Relaxed structures: W2MoO9

In W2MoO9, a fraction x of the W atoms was replaced by Re. Every composition used one cell of 12 atoms with 2 of these sites, and the atoms and the lattice relaxed.

ReWMoO9 (P2/m), unstable to distortion according to a learned potential, relaxed in PBE (VASP):
{"group": "P2/m", "cell": {"a": 7.42, "b": 3.814, "c": 7.43, "beta": 119.77}, "sites": [["Mo", "1c", 0, 0, 0.5], ["O", "1e", 0.5, 0.5, 0], ["O", "1f", 0, 0.5, 0.5], ["O", "1h", 0.5, 0.5, 0.5], ["O", "2m", 0.2147, 0, 0.7841], ["O", "2m", 0.2191, 0, 0.4312], ["O", "2m", 0.4291, 0, 0.2171], ["Re", "1g", 0.5, 0, 0.5], ["W", "1d", 0.5, 0, 0]]}
